Computed properties of ZnBi2O6 (C2)

ZnBi2O6 was derived from ZnV2O6 (C2) by replacing V by Bi.

We optimised the atoms and lattice with plane-wave PBEsol in VASP, keeping the symmetry. We then ran r2SCAN (VASP) on the result. For comparison we relaxed it with the machine-learned potential PET-MAD-S 1.6.

Computing times, on virtual CPUs of a shared Intel Xeon server
Method | k-points | One run
PBEsol (VASP) | 10×10×5 | 5 min on 2 CPUs
r2SCAN (VASP) | 10×10×5 | 16 min on 4 CPUs
PET-MAD-S 1.6 | n/a | under 1 s on 1 CPU
One run is the wall time to compute the 9-atom cell from scratch, at fixed geometry with those k-points, plus any analysis of its bands, orbitals and charges, which differs between methods.

An atom moved by 0.9 Å as the cell relaxed, so its bonds may not be those that it was built with. The cell's proportions changed by 51% as it relaxed. A machine-learned potential finds that this structure, once disturbed, distorts and gains at least 27 meV per atom. Optical values are for the mean permittivity over polarisations, from direct transitions, broadened by 0.1 eV or more, and lack excitons, local fields and phonons. They have a k-mesh of their own (14×14×8), which can leave them a few per cent off.

data_ZnBi2O6
_symmetry_space_group_name_H-M 'C2'
_symmetry_Int_Tables_number 5
_cell_length_a 10.961
_cell_length_b 4.003
_cell_length_c 5.746
_cell_angle_alpha 90
_cell_angle_beta 113.79
_cell_angle_gamma 90
loop_
_atom_site_label
_atom_site_fract_x
_atom_site_fract_y
_atom_site_fract_z
O1 0.0103 0.9905 0.2802
O2 0.3389 0.9667 0.0009
O3 0.1965 0.4987 0.5555
Bi1 0.1713 0.002 0.6678
Zn1 0 0.2922 0

At 0 K, PET-MAD-S 1.6 finds it unstable against strain.

Formation energy (eV/atom): PBEsol gives −0.935
Volume per atom (Å³): PBEsol gives 12.82, PET-MAD-S 1.6 gives 12.79
Reflectance at 589 nm (%): PBEsol gives 29.0, r2SCAN gives 25.7
Refractive index at 589 nm: PBEsol gives 2.80, r2SCAN gives 2.78

It has no band gap in PBEsol, and the states at the Fermi level are mainly O p. Local-orbital WC in the program SIESTA has no result, as its relaxation didn't settle in 14 steps.

A sample of this composition has been made, with a cell that fits P42/mnm (quoted by Rahman et al., 2016).